Relaxed structures: ZnTiN2

In ZnTiN2, every Zn atom was replaced by Mg, Ca, Co or Cd. Each began in the structure of ZnTiN2, and the atoms and the lattice relaxed within its symmetry.

ZnTiN2 (P3m1), unstable to distortion according to a learned potential, relaxed in PBEsol:
{"group": "P3m1", "cell": {"a": 3.05, "c": 5.175}, "sites": [["N", "1a", 0, 0, 0.6296], ["N", "1c", "2/3", "1/3", 0.2055], ["Ti", "1b", "1/3", "2/3", 0.4508], ["Zn", "1a", 0, 0, 0.0004]]}

MgTiN2 (P3m1), relaxed in PBEsol:
{"group": "P3m1", "cell": {"a": 3.065, "c": 5.305}, "sites": [["Mg", "1a", 0, 0, 0.0038], ["N", "1a", 0, 0, 0.6232], ["N", "1c", "2/3", "1/3", 0.2072], ["Ti", "1b", "1/3", "2/3", 0.4521]]}

CaTiN2 (P3m1), unstable to distortion according to a learned potential, relaxed in r2SCAN:
{"group": "P3m1", "cell": {"a": 3.171, "c": 5.825}, "sites": [["Ca", "1a", 0, 0, 0.0006], ["N", "1a", 0, 0, 0.6022], ["N", "1c", "2/3", "1/3", 0.2305], ["Ti", "1b", "1/3", "2/3", 0.4531]]}

CaTiN2 (P3m1), unstable to distortion according to a learned potential, relaxed in PBEsol:
{"group": "P3m1", "cell": {"a": 3.151, "c": 5.788}, "sites": [["Ca", "1a", 0, 0, 0.0004], ["N", "1a", 0, 0, 0.6023], ["N", "1c", "2/3", "1/3", 0.2306], ["Ti", "1b", "1/3", "2/3", 0.453]]}

CoTiN2 (P3m1), relaxed in PBEsol:
{"group": "P3m1", "cell": {"a": 2.979, "c": 4.966}, "sites": [["Co", "1a", 0, 0, 0.0239], ["N", "1a", 0, 0, 0.6437], ["N", "1c", "2/3", "1/3", 0.1689], ["Ti", "1b", "1/3", "2/3", 0.4497]]}

CdTiN2 (P3m1), unstable to distortion according to a learned potential, relaxed in PBEsol:
{"group": "P3m1", "cell": {"a": 3.111, "c": 5.667}, "sites": [["Cd", "1a", 0, 0, 0.9856], ["N", "1a", 0, 0, 0.6111], ["N", "1c", "2/3", "1/3", 0.239], ["Ti", "1b", "1/3", "2/3", 0.4506]]}

CdTiN2 (P3m1), held on the lattice of ZnTiN2, relaxed in r2SCAN:
{"group": "P3m1", "cell": {"a": 3.065, "c": 5.201}, "sites": [["Cd", "1a", 0, 0, 0.9903], ["N", "1a", 0, 0, 0.6089], ["N", "1c", "2/3", "1/3", 0.2349], ["Ti", "1b", "1/3", "2/3", 0.4523]]}

CdTiN2 (P3m1), held on the lattice of ZnTiN2, relaxed in PBEsol:
{"group": "P3m1", "cell": {"a": 3.05, "c": 5.175}, "sites": [["Cd", "1a", 0, 0, 0.9902], ["N", "1a", 0, 0, 0.609], ["N", "1c", "2/3", "1/3", 0.235], ["Ti", "1b", "1/3", "2/3", 0.452]]}
